Relaxed structures: BeSO4

In BeSO4, every S atom was replaced by Mo or W. Each began in the structure of BeSO4, and the atoms and the lattice relaxed within its symmetry.

BeSO4 (I-4), relaxed in SCAN (VASP):
{"group": "I-4", "cell": {"a": 4.479, "c": 6.895}, "sites": [["Be", "2d", 0, 0.5, 0.75], ["O", "8g", 0.1357, 0.2333, 0.8803], ["S", "2a", 0, 0, 0]]}

BeWO4 (F-43m), relaxed in SCAN (VASP):
{"group": "F-43m", "cell": {"a": 7.809}, "sites": [["Be", "4d", 0.25, 0.25, 0.75], ["O", "16e", 0.131, 0.131, 0.869], ["W", "4a", 0, 0, 0]]}
